Relaxed structures: InGa3Se3S

In InGa3Se3S, one Se atom in 12 (site 3 of 3) was replaced by P, As or Sb. All runs used one cell of 32 atoms, in which the atoms and the lattice relaxed.

P substituting for Se (site 3 of 3) in InGa3Se3S (P3m1), 1 in 12, spin-polarized, relaxed in PBE+D3(BJ) (VASP):
{"group": "P3m1", "cell": {"a": 7.596, "c": 15.523}, "sites": [["Ga", "1b", "1/3", "2/3", 0.0715], ["Ga", "1b", "1/3", "2/3", 0.9132], ["Ga", "1c", "2/3", "1/3", 0.5924], ["Ga", "3d", 0.1571, 0.3142, 0.5961], ["Ga", "3d", 0.3333, 0.1667, 0.9134], ["Ga", "3d", 0.3335, 0.1667, 0.0714], ["In", "1c", "2/3", "1/3", 0.424], ["In", "3d", 0.1668, 0.3335, 0.427], ["P", "1a", 0, 0, 0.6658], ["S", "1c", "2/3", "1/3", 0.8502], ["S", "3d", 0.1663, 0.3327, 0.85], ["Se", "1a", 0, 0, 0.3345], ["Se", "1c", "2/3", "1/3", 0.146], ["Se", "3d", 0.0016, 0.5008, 0.6633], ["Se", "3d", 0.0019, 0.5009, 0.334], ["Se", "3d", 0.1666, 0.3333, 0.1458]]}

As substituting for Se (site 3 of 3) in InGa3Se3S (P3m1), 1 in 12, spin-polarized, relaxed in PBE+D3(BJ) (VASP):
{"group": "P3m1", "cell": {"a": 7.619, "c": 15.541}, "sites": [["As", "1a", 0, 0, 0.6722], ["Ga", "1b", "1/3", "2/3", 0.0719], ["Ga", "1b", "1/3", "2/3", 0.9138], ["Ga", "1c", "2/3", "1/3", 0.5917], ["Ga", "3d", 0.1593, 0.3186, 0.5949], ["Ga", "3d", 0.3336, 0.1668, 0.0717], ["Ga", "3d", 0.3337, 0.1668, 0.9138], ["In", "1c", "2/3", "1/3", 0.4234], ["In", "3d", 0.167, 0.3341, 0.426], ["S", "1c", "2/3", "1/3", 0.8505], ["S", "3d", 0.1664, 0.3329, 0.8509], ["Se", "1a", 0, 0, 0.3346], ["Se", "1c", "2/3", "1/3", 0.1459], ["Se", "3d", 0.0014, 0.5007, 0.3335], ["Se", "3d", 0.0017, 0.5008, 0.6623], ["Se", "3d", 0.1666, 0.3332, 0.1456]]}

Sb substituting for Se (site 3 of 3) in InGa3Se3S (P3m1), 1 in 12, spin-polarized, relaxed in PBE+D3(BJ) (VASP):
{"group": "P3m1", "cell": {"a": 7.663, "c": 15.618}, "sites": [["Ga", "1b", "1/3", "2/3", 0.0732], ["Ga", "1b", "1/3", "2/3", 0.9157], ["Ga", "1c", "2/3", "1/3", 0.5899], ["Ga", "3d", 0.1638, 0.3275, 0.5917], ["Ga", "3d", 0.3338, 0.1669, 0.0726], ["Ga", "3d", 0.3345, 0.1673, 0.9154], ["In", "1c", "2/3", "1/3", 0.4222], ["In", "3d", 0.1676, 0.3352, 0.4238], ["S", "1c", "2/3", "1/3", 0.8521], ["S", "3d", 0.1667, 0.3333, 0.8536], ["Sb", "1a", 0, 0, 0.681], ["Se", "1a", 0, 0, 0.3346], ["Se", "1c", "2/3", "1/3", 0.146], ["Se", "3d", 0.0004, 0.5002, 0.3325], ["Se", "3d", 0.0018, 0.5009, 0.6599], ["Se", "3d", 0.1665, 0.3329, 0.1456]]}
